Relaxed structures: MgAl2S2Se2

In strained MgAl2S2Se2, one Se atom in 8 was replaced by P, Cl or Bi. All runs used one cell of 28 atoms, in which the atoms and the lattice normal to the strained plane relaxed.

MgAl2S2Se2 (R-3m), under -2.4% of biaxial strain in the (0001) plane (on the ordered crystal's own axes), relaxed in PBE+D3(BJ) (VASP):
{"group": "R-3m", "cell": {"a": 3.694, "c": 37.806}, "sites": [["Al", "6c", 0, 0, 0.2403], ["Mg", "3a", 0, 0, 0], ["S", "6c", 0, 0, 0.2974], ["Se", "6c", 0, 0, 0.1236]]}

P substituting for Se in MgAl2S2Se2 (R-3m), under -2.4% of biaxial strain in the (0001) plane (on the ordered crystal's own axes), 1 in 8, relaxed in PBE+D3(BJ) (VASP):
{"group": "R3m", "cell": {"a": 7.389, "c": 37.688}, "sites": [["Al", "3a", 0, 0, 0.2392], ["Al", "3a", 0, 0, 0.7612], ["Al", "9b", 0.0008, 0.5004, 0.2394], ["Al", "9b", 0.0202, 0.5101, 0.7613], ["Mg", "3a", 0, 0, 0.0002], ["Mg", "9b", 0.167, 0.334, 0.3334], ["P", "3a", 0, 0, 0.1255], ["S", "3a", 0, 0, 0.2969], ["S", "3a", 0, 0, 0.703], ["S", "9b", 0.1667, 0.3334, 0.6303], ["S", "9b", 0.1676, 0.3352, 0.0362], ["Se", "3a", 0, 0, 0.8758], ["Se", "9b", 0.0027, 0.5013, 0.1232], ["Se", "9b", 0.1667, 0.3335, 0.2088]]}

Cl substituting for Se in MgAl2S2Se2 (R-3m), under -2.4% of biaxial strain in the (0001) plane (on the ordered crystal's own axes), 1 in 8, relaxed in PBE+D3(BJ) (VASP):
{"group": "R3m", "cell": {"a": 7.389, "c": 37.964}, "sites": [["Al", "3a", 0, 0, 0.2404], ["Al", "3a", 0, 0, 0.7598], ["Al", "9b", 0.0012, 0.5006, 0.241], ["Al", "9b", 0.1961, 0.3922, 0.0916], ["Cl", "3a", 0, 0, 0.1124], ["Mg", "3a", 0, 0, 0.9993], ["Mg", "9b", 0.0029, 0.5015, 0.0004], ["S", "3a", 0, 0, 0.2972], ["S", "3a", 0, 0, 0.7031], ["S", "9b", 0.0021, 0.5011, 0.2979], ["S", "9b", 0.0039, 0.502, 0.7025], ["Se", "3a", 0, 0, 0.8777], ["Se", "9b", 0.1668, 0.3336, 0.2101], ["Se", "9b", 0.173, 0.3459, 0.4598]]}

Bi substituting for Se in MgAl2S2Se2 (R-3m), under -2.4% of biaxial strain in the (0001) plane (on the ordered crystal's own axes), 1 in 8, relaxed in PBE+D3(BJ) (VASP):
{"group": "R3m", "cell": {"a": 7.389, "c": 38.823}, "sites": [["Al", "3a", 0, 0, 0.2422], ["Al", "3a", 0, 0, 0.7575], ["Al", "9b", 0.0073, 0.5037, 0.7565], ["Al", "9b", 0.1672, 0.3345, 0.5755], ["Bi", "3a", 0, 0, 0.1354], ["Mg", "3a", 0, 0, 0.9995], ["Mg", "9b", 0.1674, 0.3348, 0.3329], ["S", "3a", 0, 0, 0.2977], ["S", "3a", 0, 0, 0.7016], ["S", "9b", 0.1669, 0.3337, 0.631], ["S", "9b", 0.1671, 0.3342, 0.0342], ["Se", "3a", 0, 0, 0.8784], ["Se", "9b", 0.002, 0.501, 0.1201], ["Se", "9b", 0.1672, 0.3345, 0.2124]]}
